Relaxed structures: Pd2Si

In Pd2Si, one Si atom in 8 was replaced by Ga, As or Bi. All runs used one cell of 24 atoms, in which the atoms and the lattice relaxed.

Pd2Si (Fm-3m), relaxed in MS-B86bl (VASP):
{"group": "Fm-3m", "cell": {"a": 5.672}, "sites": [["Pd", "8c", 0.25, 0.25, 0.25], ["Si", "4a", 0, 0, 0]]}

Ga substituting for Si in Pd2Si (Fm-3m), 1 in 8, relaxed in MS-B86bl (VASP):
{"group": "Fm-3m", "cell": {"a": 11.372}, "sites": [["Ga", "4a", 0, 0, 0], ["Pd", "32f", 0.1243, 0.1243, 0.3757], ["Pd", "32f", 0.1278, 0.1278, 0.1278], ["Si", "4b", 0, 0, 0.5], ["Si", "24d", 0, 0.25, 0.25]]}

As substituting for Si in Pd2Si (Fm-3m), 1 in 8, relaxed in MS-B86bl (VASP):
{"group": "Fm-3m", "cell": {"a": 11.391}, "sites": [["As", "4a", 0, 0, 0], ["Pd", "32f", 0.1246, 0.1246, 0.3754], ["Pd", "32f", 0.1273, 0.1273, 0.1273], ["Si", "4b", 0, 0, 0.5], ["Si", "24d", 0, 0.25, 0.25]]}

Bi substituting for Si in Pd2Si (Fm-3m), 1 in 8, relaxed in r2SCAN (VASP):
{"group": "Fm-3m", "cell": {"a": 11.568}, "sites": [["Bi", "4a", 0, 0, 0], ["Pd", "32f", 0.1225, 0.1225, 0.3775], ["Pd", "32f", 0.1354, 0.1354, 0.1354], ["Si", "4b", 0, 0, 0.5], ["Si", "24d", 0, 0.25, 0.25]]}

Bi substituting for Si in Pd2Si (Fm-3m), 1 in 8, relaxed in PBEsol (VASP):
{"group": "Fm-3m", "cell": {"a": 11.494}, "sites": [["Bi", "4a", 0, 0, 0], ["Pd", "32f", 0.1226, 0.1226, 0.3774], ["Pd", "32f", 0.1352, 0.1352, 0.1352], ["Si", "4b", 0, 0, 0.5], ["Si", "24d", 0, 0.25, 0.25]]}

Bi substituting for Si in Pd2Si (Fm-3m), 1 in 8, relaxed in MS-B86bl (VASP):
{"group": "Fm-3m", "cell": {"a": 11.528}, "sites": [["Bi", "4a", 0, 0, 0], ["Pd", "32f", 0.1226, 0.1226, 0.3774], ["Pd", "32f", 0.1352, 0.1352, 0.1352], ["Si", "4b", 0, 0, 0.5], ["Si", "24d", 0, 0.25, 0.25]]}
